Relaxed structures: Mg3NbAu4

Biaxial strain was applied to Mg3NbAu4 in the (001) plane. Positive strain is tensile. The atoms and the rest of the lattice relaxed, so that the only stress is the imposed one.

Mg3NbAu4 (P4/mmm), relaxed in MS-PBEl (VASP):
{"group": "P4/mmm", "cell": {"a": 3.102, "c": 14.397}, "sites": [["Au", "2h", 0.5, 0.5, 0.1231], ["Au", "2h", 0.5, 0.5, 0.3711], ["Mg", "1a", 0, 0, 0], ["Mg", "2g", 0, 0, 0.2471], ["Nb", "1b", 0, 0, 0.5]]}

Mg3NbAu4 (P4/mmm), -1% biaxial strain in the (001) plane, relaxed in r2SCAN (our DFT code):
{"group": "P4/mmm", "cell": {"a": 3.078, "c": 14.597}, "sites": [["Au", "2h", 0.5, 0.5, 0.1228], ["Au", "2h", 0.5, 0.5, 0.3694], ["Mg", "1a", 0, 0, 0], ["Mg", "2g", 0, 0, 0.2466], ["Nb", "1b", 0, 0, 0.5]]}

Mg3NbAu4 (P4/mmm), -1% biaxial strain in the (001) plane, relaxed in PBEsol (our DFT code):
{"group": "P4/mmm", "cell": {"a": 3.059, "c": 14.567}, "sites": [["Au", "2h", 0.5, 0.5, 0.1232], ["Au", "2h", 0.5, 0.5, 0.371], ["Mg", "1a", 0, 0, 0], ["Mg", "2g", 0, 0, 0.2473], ["Nb", "1b", 0, 0, 0.5]]}

Mg3NbAu4 (P4/mmm), -1% biaxial strain in the (001) plane, relaxed in MS-PBEl (VASP):
{"group": "P4/mmm", "cell": {"a": 3.071, "c": 14.596}, "sites": [["Au", "2h", 0.5, 0.5, 0.1232], ["Au", "2h", 0.5, 0.5, 0.3711], ["Mg", "1a", 0, 0, 0], ["Mg", "2g", 0, 0, 0.2473], ["Nb", "1b", 0, 0, 0.5]]}

Mg3NbAu4 (P4/mmm), -1% biaxial strain in the (001) plane, relaxed in HSE06 (our DFT code):
{"group": "P4/mmm", "cell": {"a": 3.069, "c": 14.754}, "sites": [["Au", "2h", 0.5, 0.5, 0.1228], ["Au", "2h", 0.5, 0.5, 0.3707], ["Mg", "1a", 0, 0, 0], ["Mg", "2g", 0, 0, 0.2469], ["Nb", "1b", 0, 0, 0.5]]}

Mg3NbAu4 (P4/mmm), +1% biaxial strain in the (001) plane, relaxed in r2SCAN (our DFT code):
{"group": "P4/mmm", "cell": {"a": 3.14, "c": 14.197}, "sites": [["Au", "2h", 0.5, 0.5, 0.1225], ["Au", "2h", 0.5, 0.5, 0.3694], ["Mg", "1a", 0, 0, 0], ["Mg", "2g", 0, 0, 0.2461], ["Nb", "1b", 0, 0, 0.5]]}

Mg3NbAu4 (P4/mmm), +1% biaxial strain in the (001) plane, relaxed in PBEsol (our DFT code):
{"group": "P4/mmm", "cell": {"a": 3.121, "c": 14.163}, "sites": [["Au", "2h", 0.5, 0.5, 0.1229], ["Au", "2h", 0.5, 0.5, 0.3709], ["Mg", "1a", 0, 0, 0], ["Mg", "2g", 0, 0, 0.2468], ["Nb", "1b", 0, 0, 0.5]]}

Mg3NbAu4 (P4/mmm), +1% biaxial strain in the (001) plane, relaxed in MS-PBEl (VASP):
{"group": "P4/mmm", "cell": {"a": 3.133, "c": 14.198}, "sites": [["Au", "2h", 0.5, 0.5, 0.1229], ["Au", "2h", 0.5, 0.5, 0.3711], ["Mg", "1a", 0, 0, 0], ["Mg", "2g", 0, 0, 0.2468], ["Nb", "1b", 0, 0, 0.5]]}

Mg3NbAu4 (P4/mmm), +1% biaxial strain in the (001) plane, relaxed in HSE06 (our DFT code):
{"group": "P4/mmm", "cell": {"a": 3.131, "c": 14.378}, "sites": [["Au", "2h", 0.5, 0.5, 0.1226], ["Au", "2h", 0.5, 0.5, 0.3708], ["Mg", "1a", 0, 0, 0], ["Mg", "2g", 0, 0, 0.2469], ["Nb", "1b", 0, 0, 0.5]]}

Mg3NbAu4 (P4/mmm), +2% biaxial strain in the (001) plane, relaxed in r2SCAN (our DFT code):
{"group": "P4/mmm", "cell": {"a": 3.171, "c": 13.959}, "sites": [["Au", "2h", 0.5, 0.5, 0.1217], ["Au", "2h", 0.5, 0.5, 0.3693], ["Mg", "1a", 0, 0, 0], ["Mg", "2g", 0, 0, 0.2456], ["Nb", "1b", 0, 0, 0.5]]}

Mg3NbAu4 (P4/mmm), +2% biaxial strain in the (001) plane, relaxed in PBEsol (our DFT code):
{"group": "P4/mmm", "cell": {"a": 3.152, "c": 13.935}, "sites": [["Au", "2h", 0.5, 0.5, 0.1222], ["Au", "2h", 0.5, 0.5, 0.3708], ["Mg", "1a", 0, 0, 0], ["Mg", "2g", 0, 0, 0.2463], ["Nb", "1b", 0, 0, 0.5]]}

Mg3NbAu4 (P4/mmm), +2% biaxial strain in the (001) plane, relaxed in MS-PBEl (VASP):
{"group": "P4/mmm", "cell": {"a": 3.164, "c": 13.966}, "sites": [["Au", "2h", 0.5, 0.5, 0.1221], ["Au", "2h", 0.5, 0.5, 0.371], ["Mg", "1a", 0, 0, 0], ["Mg", "2g", 0, 0, 0.2463], ["Nb", "1b", 0, 0, 0.5]]}

Mg3NbAu4 (P4/mmm), +2% biaxial strain in the (001) plane, relaxed in HSE06 (our DFT code):
{"group": "P4/mmm", "cell": {"a": 3.162, "c": 14.188}, "sites": [["Au", "2h", 0.5, 0.5, 0.1227], ["Au", "2h", 0.5, 0.5, 0.371], ["Mg", "1a", 0, 0, 0], ["Mg", "2g", 0, 0, 0.2473], ["Nb", "1b", 0, 0, 0.5]]}

Mg3NbAu4 (P4/mmm), +2% biaxial strain in the (001) plane, other dimensions held, relaxed in r2SCAN (our DFT code):
{"group": "P4/mmm", "cell": {"a": 3.171, "c": 14.399}, "sites": [["Au", "2h", 0.5, 0.5, 0.1229], ["Au", "2h", 0.5, 0.5, 0.3713], ["Mg", "1a", 0, 0, 0], ["Mg", "2g", 0, 0, 0.247], ["Nb", "1b", 0, 0, 0.5]]}

Mg3NbAu4 (P4/mmm), +2% biaxial strain in the (001) plane, other dimensions held, relaxed in PBEsol (our DFT code):
{"group": "P4/mmm", "cell": {"a": 3.152, "c": 14.363}, "sites": [["Au", "2h", 0.5, 0.5, 0.1233], ["Au", "2h", 0.5, 0.5, 0.3729], ["Mg", "1a", 0, 0, 0], ["Mg", "2g", 0, 0, 0.2478], ["Nb", "1b", 0, 0, 0.5]]}

Mg3NbAu4 (P4/mmm), +2% biaxial strain in the (001) plane, other dimensions held, relaxed in MS-PBEl (VASP):
{"group": "P4/mmm", "cell": {"a": 3.164, "c": 14.397}, "sites": [["Au", "2h", 0.5, 0.5, 0.1233], ["Au", "2h", 0.5, 0.5, 0.373], ["Mg", "1a", 0, 0, 0], ["Mg", "2g", 0, 0, 0.2477], ["Nb", "1b", 0, 0, 0.5]]}

Mg3NbAu4 (P4/mmm), +2% biaxial strain in the (001) plane, other dimensions held, relaxed in HSE06 (our DFT code):
{"group": "P4/mmm", "cell": {"a": 3.162, "c": 14.558}, "sites": [["Au", "2h", 0.5, 0.5, 0.1231], ["Au", "2h", 0.5, 0.5, 0.3727], ["Mg", "1a", 0, 0, 0], ["Mg", "2g", 0, 0, 0.2481], ["Nb", "1b", 0, 0, 0.5]]}
